Relaxed structures: Pd8InGa2

In Pd8InGa2, one Pd atom in 24 (next to 2 Ga, 2 In and 7 Pd) was replaced by Ni, Zn or Au. All runs used one cell of 33 atoms, in which the atoms and the lattice relaxed.

Ni substituting for Pd (next to 2 Ga, 2 In and 7 Pd) in Pd8InGa2 (Immm), 1 in 24, relaxed in r2SCAN:
{"group": "Imm2", "cell": {"a": 12.087, "b": 12.262, "c": 6.856}, "sites": [["Ga", "4c", 0.1835, 0, 0.5035], ["Ga", "8e", 0.1877, 0.3328, 0.4985], ["In", "2b", 0, 0.5, 0.9999], ["In", "4d", 0, 0.1713, 0.0009], ["Ni", "2a", 0, 0, 0.7021], ["Pd", "2a", 0, 0, 0.3221], ["Pd", "4c", 0.141, 0, 0.9962], ["Pd", "4c", 0.1676, 0.5, 0.2813], ["Pd", "4c", 0.1689, 0.5, 0.719], ["Pd", "4d", 0, 0.3363, 0.3025], ["Pd", "4d", 0, 0.3382, 0.6969], ["Pd", "8e", 0.1532, 0.3349, 0], ["Pd", "8e", 0.158, 0.1659, 0.7183], ["Pd", "8e", 0.1624, 0.167, 0.2771]]}

Ni substituting for Pd (next to 2 Ga, 2 In and 7 Pd) in Pd8InGa2 (Immm), 1 in 24, relaxed in PBEsol:
{"group": "Imm2", "cell": {"a": 11.991, "b": 12.197, "c": 6.812}, "sites": [["Ga", "4c", 0.1847, 0, 0.503], ["Ga", "8e", 0.1886, 0.3329, 0.4985], ["In", "2b", 0, 0.5, 0.9998], ["In", "4d", 0, 0.1707, 0.0012], ["Ni", "2a", 0, 0, 0.7019], ["Pd", "2a", 0, 0, 0.3211], ["Pd", "4c", 0.1423, 0, 0.9965], ["Pd", "4c", 0.1667, 0.5, 0.2811], ["Pd", "4c", 0.168, 0.5, 0.7189], ["Pd", "4d", 0, 0.3361, 0.3028], ["Pd", "4d", 0, 0.3379, 0.6968], ["Pd", "8e", 0.1532, 0.3345, 0], ["Pd", "8e", 0.1576, 0.1659, 0.7178], ["Pd", "8e", 0.162, 0.1669, 0.2779]]}

Zn substituting for Pd (next to 2 Ga, 2 In and 7 Pd) in Pd8InGa2 (Immm), 1 in 24, relaxed in r2SCAN:
{"group": "Imm2", "cell": {"a": 12.054, "b": 12.23, "c": 6.928}, "sites": [["Ga", "4c", 0.1952, 0, 0.4908], ["Ga", "8e", 0.1881, 0.3317, 0.4987], ["In", "2b", 0, 0.5, 0.0001], ["In", "4d", 0, 0.1764, 0.0093], ["Pd", "2a", 0, 0, 0.3367], ["Pd", "4c", 0.1365, 0, 0.0022], ["Pd", "4c", 0.1649, 0.5, 0.7105], ["Pd", "4c", 0.1703, 0.5, 0.2832], ["Pd", "4d", 0, 0.3353, 0.6963], ["Pd", "4d", 0, 0.3391, 0.3044], ["Pd", "8e", 0.1538, 0.3357, 0.9989], ["Pd", "8e", 0.1555, 0.1622, 0.717], ["Pd", "8e", 0.1628, 0.1681, 0.2767], ["Zn", "2a", 0, 0, 0.7046]]}

Zn substituting for Pd (next to 2 Ga, 2 In and 7 Pd) in Pd8InGa2 (Immm), 1 in 24, relaxed in PBEsol:
{"group": "Imm2", "cell": {"a": 11.958, "b": 12.17, "c": 6.879}, "sites": [["Ga", "4c", 0.1955, 0, 0.4907], ["Ga", "8e", 0.1891, 0.3319, 0.4989], ["In", "2b", 0, 0.5, 0.0004], ["In", "4d", 0, 0.1753, 0.0088], ["Pd", "2a", 0, 0, 0.3335], ["Pd", "4c", 0.1386, 0, 0.0026], ["Pd", "4c", 0.1635, 0.5, 0.7109], ["Pd", "4c", 0.1693, 0.5, 0.2826], ["Pd", "4d", 0, 0.3348, 0.6961], ["Pd", "4d", 0, 0.3387, 0.3047], ["Pd", "8e", 0.1535, 0.3352, 0.9989], ["Pd", "8e", 0.1557, 0.1623, 0.7168], ["Pd", "8e", 0.1622, 0.168, 0.2777], ["Zn", "2a", 0, 0, 0.7039]]}

Au substituting for Pd (next to 2 Ga, 2 In and 7 Pd) in Pd8InGa2 (Immm), 1 in 24, relaxed in r2SCAN:
{"group": "Imm2", "cell": {"a": 12.181, "b": 12.2, "c": 6.928}, "sites": [["Au", "2a", 0, 0, 0.6945], ["Ga", "4c", 0.1916, 0, 0.4943], ["Ga", "8e", 0.1852, 0.3328, 0.4998], ["In", "2b", 0, 0.5, 0.0002], ["In", "4d", 0, 0.1695, 0.007], ["Pd", "2a", 0, 0, 0.3044], ["Pd", "4c", 0.1494, 0, 0.0017], ["Pd", "4c", 0.1626, 0.5, 0.7174], ["Pd", "4c", 0.165, 0.5, 0.2797], ["Pd", "4d", 0, 0.3325, 0.6977], ["Pd", "4d", 0, 0.3344, 0.3044], ["Pd", "8e", 0.1511, 0.3342, 0.0001], ["Pd", "8e", 0.1633, 0.1659, 0.7217], ["Pd", "8e", 0.1653, 0.1672, 0.2776]]}

Au substituting for Pd (next to 2 Ga, 2 In and 7 Pd) in Pd8InGa2 (Immm), 1 in 24, relaxed in PBEsol:
{"group": "Imm2", "cell": {"a": 12.079, "b": 12.143, "c": 6.881}, "sites": [["Au", "2a", 0, 0, 0.6947], ["Ga", "4c", 0.1919, 0, 0.4944], ["Ga", "8e", 0.186, 0.3328, 0.4999], ["In", "2b", 0, 0.5, 0.0004], ["In", "4d", 0, 0.1692, 0.0063], ["Pd", "2a", 0, 0, 0.3041], ["Pd", "4c", 0.15, 0, 0.002], ["Pd", "4c", 0.1618, 0.5, 0.7174], ["Pd", "4c", 0.1645, 0.5, 0.2797], ["Pd", "4d", 0, 0.3324, 0.6975], ["Pd", "4d", 0, 0.3344, 0.3044], ["Pd", "8e", 0.1512, 0.334, 0], ["Pd", "8e", 0.163, 0.1658, 0.7215], ["Pd", "8e", 0.1647, 0.1672, 0.278]]}
